Relaxed structures: C

In pure C, one C atom in 64 was replaced by Li or S. All runs used one cell of 64 atoms, in which the atoms and the lattice relaxed.

Li substituting for C in C (R-3m), 1 in 64, spin-polarized, relaxed in r2SCAN+rVV10 (doubtful: the cell's symmetry or starting geometry may have kept it from a lower structure):
{"group": "R3m", "cell": {"a": 9.841, "c": 20.377}, "sites": [["C", "3a", 0, 0, 0.0364], ["C", "3a", 0, 0, 0.5447], ["C", "3a", 0, 0, 0.7091], ["C", "9b", 0.0001, 0.5, 0.042], ["C", "9b", 0.0008, 0.5004, 0.5445], ["C", "9b", 0.0833, 0.1666, 0.7087], ["C", "9b", 0.0833, 0.1666, 0.3751], ["C", "9b", 0.0836, 0.1672, 0.8772], ["C", "9b", 0.087, 0.174, 0.2111], ["C", "9b", 0.1663, 0.0831, 0.5449], ["C", "9b", 0.1665, 0.0833, 0.375], ["C", "9b", 0.1667, 0.3333, 0.5445], ["C", "9b", 0.1668, 0.3336, 0.0405], ["C", "9b", 0.167, 0.0835, 0.8773], ["C", "9b", 0.1672, 0.0836, 0.0385], ["C", "18c", 0.0001, 0.2504, 0.0402], ["C", "18c", 0.0006, 0.2496, 0.545], ["C", "18c", 0.001, 0.2508, 0.2117], ["C", "18c", 0.0835, 0.4167, 0.375], ["Li", "3a", 0, 0, 0.1407]]}

Li substituting for C in C (R-3m), 1 in 64, spin-polarized, relaxed in rVV10 (doubtful: the cell's symmetry or starting geometry may have kept it from a lower structure):
{"group": "R3m", "cell": {"a": 9.9, "c": 20.498}, "sites": [["C", "3a", 0, 0, 0.4199], ["C", "3a", 0, 0, 0.584], ["C", "3a", 0, 0, 0.9118], ["C", "9b", 0.0001, 0.5, 0.9171], ["C", "9b", 0.0009, 0.5005, 0.4194], ["C", "9b", 0.0833, 0.1666, 0.5837], ["C", "9b", 0.0833, 0.1667, 0.2502], ["C", "9b", 0.0836, 0.1672, 0.7523], ["C", "9b", 0.0875, 0.1751, 0.0852], ["C", "9b", 0.1663, 0.0831, 0.42], ["C", "9b", 0.1666, 0.0833, 0.2501], ["C", "9b", 0.1667, 0.3334, 0.4196], ["C", "9b", 0.1668, 0.3336, 0.9156], ["C", "9b", 0.167, 0.0835, 0.7524], ["C", "9b", 0.1673, 0.0836, 0.9137], ["C", "18c", 0.0001, 0.2504, 0.9153], ["C", "18c", 0.0007, 0.2495, 0.42], ["C", "18c", 0.0009, 0.2508, 0.0865], ["C", "18c", 0.0835, 0.4167, 0.25], ["Li", "3a", 0, 0, 0.0158]]}

S substituting for C in C (R-3m), 1 in 64, relaxed in r2SCAN+rVV10 (doubtful: the k-mesh, or the interpolation on it, may be too coarse):
{"group": "R3m", "cell": {"a": 9.854, "c": 20.532}, "sites": [["C", "3a", 0, 0, 0.0426], ["C", "3a", 0, 0, 0.5361], ["C", "3a", 0, 0, 0.7077], ["C", "9b", 0.0001, 0.5001, 0.7103], ["C", "9b", 0.0016, 0.5008, 0.5419], ["C", "9b", 0.0833, 0.1666, 0.8735], ["C", "9b", 0.0833, 0.1666, 0.7079], ["C", "9b", 0.0835, 0.1669, 0.3788], ["C", "9b", 0.0904, 0.1808, 0.2108], ["C", "9b", 0.1659, 0.083, 0.536], ["C", "9b", 0.1666, 0.0833, 0.8726], ["C", "9b", 0.1667, 0.0833, 0.0423], ["C", "9b", 0.1667, 0.3334, 0.3764], ["C", "9b", 0.1669, 0.0834, 0.3788], ["C", "9b", 0.167, 0.3339, 0.5368], ["C", "18c", 0.0001, 0.25, 0.7087], ["C", "18c", 0.0003, 0.2533, 0.207], ["C", "18c", 0.0015, 0.2495, 0.5363], ["C", "18c", 0.0834, 0.4166, 0.7093], ["S", "3a", 0, 0, 0.2475]]}

S substituting for C in C (R-3m), 1 in 64, relaxed in rVV10 (doubtful: the k-mesh, or the interpolation on it, may be too coarse):
{"group": "R3m", "cell": {"a": 9.914, "c": 20.703}, "sites": [["C", "3a", 0, 0, 0.0425], ["C", "3a", 0, 0, 0.5362], ["C", "3a", 0, 0, 0.7075], ["C", "9b", 0.0001, 0.5001, 0.7103], ["C", "9b", 0.0016, 0.5008, 0.5418], ["C", "9b", 0.0833, 0.1666, 0.8735], ["C", "9b", 0.0833, 0.1666, 0.7079], ["C", "9b", 0.0835, 0.1669, 0.3789], ["C", "9b", 0.0905, 0.181, 0.2108], ["C", "9b", 0.1659, 0.083, 0.5361], ["C", "9b", 0.1666, 0.0833, 0.8726], ["C", "9b", 0.1667, "1/12", 0.0422], ["C", "9b", 0.1667, 0.3334, 0.3764], ["C", "9b", 0.1669, 0.0835, 0.3789], ["C", "9b", 0.167, 0.3339, 0.5368], ["C", "18c", 0.0001, 0.25, 0.7087], ["C", "18c", 0.0003, 0.2533, 0.2069], ["C", "18c", 0.0015, 0.2495, 0.5364], ["C", "18c", 0.0834, 0.4167, 0.7092], ["S", "3a", 0, 0, 0.248]]}
